Tetragonal Na2CoPb2 from first principles

The starting structure is that of Li2CuSn2 (I41/amd), with Cu replaced by Co, Sn replaced by Pb, and Li replaced by Na.

VASP relaxed the atoms and the lattice in PBE, with PBE PAW potentials (Na_pv, Co, Pb_d), a 520 eV cutoff, Gaussian smearing of 0.1 eV and 6×6×1 k-points along the computed cell's own vectors. The spins are collinear and spin–orbit coupling is left out, so no moment has an orbital part. An atom's moment is the part within a sphere round it, so the atoms' moments needn't add up to the cell's. In a test, such moments on V to Ni lay typically 0.2 to 0.4 μB from measured ordered moments. In a test, a search of spin orders like the one below ended with antiparallel spins for three in four known antiferromagnets, and with parallel ones for seven in eight ferromagnets.

Computing times, on virtual CPUs of a shared server
Method | k-points | Work | Runs | Total CPU time
PBE (VASP) | 6×6×1 | 1 cell of 20 atoms, relaxed | 13 | 10 h
A total includes any relaxation, mostly from another method's geometry, and further runs for band edges, spin states, other properties or references, whose cells and meshes can differ.

The PBE formation energy is against the pure elements, each relaxed by the same method, and has no fitted corrections. In a test on known compounds, such values lay typically 0.05 eV per atom from measured enthalpies, and over 0.18 in one case of ten.

The crystal is tetragonal (I41/amd). Its 20-atom cell in POSCAR format:
Na2CoPb2
1.0
0 -4.6969 0
-4.6969 0 0
0 0 -22.9583
Na Co Pb
8 4 8
Direct
0 0 0.1646
0 0.5 0.4146
0 0.5 0.0854
0.5 0.5 0.3354
0.5 0.5 0.6646
0.5 0 0.9146
0.5 0 0.5854
0 0 0.8354
0 0.5 0.25
0 0 0
0.5 0 0.75
0.5 0.5 0.5
0.5 0.5 0.2007
0.5 0 0.4507
0.5 0 0.0493
0 0 0.2993
0 0 0.7007
0 0.5 0.9507
0 0.5 0.5493
0.5 0.5 0.7993

Spin moments in μB, in the same order of atoms:
PBE: 0.00 0.00 0.00 0.00 0.00 0.00 0.00 0.00 0.85 0.85 −0.85 −0.85 −0.01 0.00 −0.01 0.00 0.01 0.00 0.01 0.00

Property | Method and value
Net spin moment of the 20-atom cell | PBE gives 0.00 μB
Formation energy | PBE gives 0.145 eV/atom
Volume | PBE gives 25.32 Å³ per atom

In PBE the state given has antiparallel spins that cancel, and no gap or one of under 0.1 eV. Its spins started with sizes of 2.5 μB on Co. The cell was doubled to hold this order. The crystal was first relaxed from a start with parallel spins, and two other patterns of signs were then tried at that geometry. The lower lay 6 meV per atom of Co below the first state, so it was relaxed in its turn and is the one given. The first had parallel spins, with a net moment of 3.45 μB for this cell. So small a difference leaves the true order open. The relaxation kept the symmetry of the atoms and their starting spins. Any distortions of under 0.02 Å were then averaged out.

As the formation energy is positive, the crystal is unstable against its elements in this method.